Computed properties of KGdSeTe (R3m)

The starting structure is that of KGdTe2 (R-3m), with half of the Te replaced by Se in one ordered arrangement.

How was it computed?
We optimised the atoms and lattice with plane-wave PBE in VASP, keeping the symmetry. For comparison we relaxed it with the machine-learned potential MACE-MPA-0+D3(BJ).

Computing times, on virtual CPUs of a shared server
Method | k-points | One run
PBE (VASP) | 8×8×8 | 7.2 min on 16 CPUs
MACE-MPA-0+D3(BJ) | n/a | under 1 s on 1 CPU
One run is the wall time to compute the 4-atom cell from scratch, at fixed geometry with those k-points, plus any analysis of its bands, orbitals and charges, which differs between methods.

Spin-orbit coupling is left out of the properties listed below, though the crystal holds Te. PBE: Without U the 4f levels lie too near the Fermi level. The spins were started parallel, and another order may lie lower.

Where are the atoms?
The crystal is trigonal (R3m). Its primitive cell in fractional coordinates:
a, b, c = 4.395, 4.395, 8.377 Å; α, β, γ = 90°, 105.21°, 120°
K 0.9912 0.4956 0.4867
Se 0.4703 0.7352 0.2055
Te 0.5267 0.2634 0.7901
Gd 0.0118 0.0059 0.0177

K has 3 Se at 3.39 and 3 Te at 3.51 Å; Gd has 3 Se at 2.95 and 3 Te at 3.12 Å.

What does the calculation predict?
Property | Method and value
Band gap (eV) | PBE gives 0.82
Formation energy (eV/atom) | PBE gives −1.585, MACE-MPA-0+D3(BJ) gives −1.619
Spin moment per atom (μB) | PBE gives 1.75
Volume per atom (Å³) | PBE gives 33.38, MACE-MPA-0+D3(BJ) gives 31.76
Bulk modulus (GPa) | MACE-MPA-0+D3(BJ) gives 32

In PBE the valence edge is mainly Te p and Se p; the conduction edge is mainly Gd f.

What is known of its stability?
At 0 K, MACE-MPA-0+D3(BJ) finds no imaginary vibration in a supercell of 16 atoms.